Relaxed structures: WCr8

Films of WCr8 with (110) faces were cut to different thicknesses. Each has the bulk's composition, and bare surfaces. The in-plane lattice was held at the bulk's, and all atoms relaxed.

WCr8 (I4/mmm), relaxed in PBEsol (VASP):
{"group": "I4/mmm", "cell": {"a": 8.575, "c": 2.863}, "sites": [["Cr", "8h", 0.1717, 0.1717, 0.5], ["Cr", "8i", 0, 0.3371, 0], ["W", "2a", 0, 0, 0]]}

The (110) surface of WCr8 (I4/mmm), 6.1 Å film, relaxed in r2SCAN (VASP):
9
Lattice="2.8728 0 0 -1.4364 6.0841 0 0 0 17.1644" pbc="T T F"
Cr 0 0 6.539
Cr 1.436 2.079 6.621
Cr 0 4.005 6.621
W 1.436 0 8.582
Cr 0 2.086 8.582
Cr 1.436 3.998 8.582
Cr 1.436 2.079 10.544
Cr 0 4.005 10.544
Cr 0 0 10.625

The (110) surface of WCr8 (I4/mmm), 6.1 Å film, relaxed in PBEsol (VASP):
9
Lattice="2.8633 0 0 -1.4317 6.0635 0 0 0 17.1644" pbc="T T F"
Cr 0 0 6.554
Cr 1.432 2.066 6.62
Cr 0 3.997 6.62
W 1.432 0 8.582
Cr 0 2.079 8.582
Cr 1.432 3.984 8.582
Cr 1.432 2.066 10.544
Cr 0 3.997 10.544
Cr 0 0 10.61

The (110) surface of WCr8 (I4/mmm), 12.1 Å film, relaxed in r2SCAN (VASP):
18
Lattice="2.8728 0 0 -1.4364 6.0841 0 0 0 23.226" pbc="T T F"
Cr 0 0 6.526
Cr 1.436 2.087 6.614
Cr 0 3.997 6.614
W 1.436 0 8.543
Cr 0 2.09 8.575
Cr 1.436 3.994 8.575
Cr 1.436 2.051 10.62
Cr 0 4.033 10.62
Cr 0 0 10.66
Cr 1.436 0 12.566
Cr 0 2.051 12.606
Cr 1.436 4.033 12.606
W 0 0 14.683
Cr 1.436 2.09 14.651
Cr 0 3.994 14.651
Cr 0 2.087 16.612
Cr 1.436 3.997 16.612
Cr 1.436 0 16.699

The (110) surface of WCr8 (I4/mmm), 12.1 Å film, relaxed in PBEsol (VASP):
18
Lattice="2.8633 0 0 -1.4317 6.0635 0 0 0 23.226" pbc="T T F"
Cr 0 0 6.546
Cr 1.432 2.067 6.627
Cr 0 3.997 6.627
W 1.432 0 8.56
Cr 0 2.079 8.582
Cr 1.432 3.984 8.582
Cr 1.432 2.043 10.622
Cr 0 4.02 10.622
Cr 0 0 10.656
Cr 1.432 0 12.57
Cr 0 2.043 12.604
Cr 1.432 4.02 12.604
Cr 1.432 2.079 14.644
Cr 0 3.984 14.644
W 0 0 14.666
Cr 0 2.067 16.599
Cr 1.432 3.997 16.599
Cr 1.432 0 16.68

The (110) surface of WCr8 (I4/mmm), 18.2 Å film, relaxed in r2SCAN (VASP):
27
Lattice="2.8728 0 0 -1.4364 6.0841 0 0 0 29.2875" pbc="T T F"
Cr 0 0 6.508
Cr 1.436 2.083 6.597
Cr 0 4.001 6.597
W 1.436 0 8.528
Cr 0 2.091 8.557
Cr 1.436 3.993 8.557
Cr 0 0 10.648
Cr 1.436 2.05 10.608
Cr 0 4.034 10.608
Cr 1.436 0 12.55
Cr 0 2.054 12.594
Cr 1.436 4.03 12.594
W 0 0 14.644
Cr 1.436 2.093 14.644
Cr 0 3.991 14.644
Cr 1.436 0 16.737
Cr 0 2.054 16.694
Cr 1.436 4.03 16.694
Cr 0 0 18.64
Cr 1.436 2.05 18.679
Cr 0 4.034 18.679
Cr 0 2.091 20.731
Cr 1.436 3.993 20.731
W 1.436 0 20.76
Cr 1.436 2.083 22.691
Cr 0 4.001 22.691
Cr 0 0 22.78

The (110) surface of WCr8 (I4/mmm), 18.2 Å film, relaxed in PBEsol (VASP):
27
Lattice="2.8633 0 0 -1.4317 6.0635 0 0 0 29.2875" pbc="T T F"
Cr 0 0 6.541
Cr 1.432 2.065 6.623
Cr 0 3.998 6.623
W 1.432 0 8.56
Cr 0 2.08 8.58
Cr 1.432 3.983 8.58
Cr 1.432 2.043 10.623
Cr 0 4.02 10.623
Cr 0 0 10.658
Cr 1.432 0 12.563
Cr 0 2.045 12.602
Cr 1.432 4.018 12.602
W 0 0 14.644
Cr 1.432 2.081 14.644
Cr 0 3.982 14.644
Cr 1.432 0 16.725
Cr 0 2.045 16.685
Cr 1.432 4.018 16.685
Cr 0 0 18.629
Cr 1.432 2.043 18.664
Cr 0 4.02 18.664
W 1.432 0 20.727
Cr 0 2.08 20.707
Cr 1.432 3.983 20.707
Cr 0 0 22.746
Cr 1.432 2.065 22.665
Cr 0 3.998 22.665
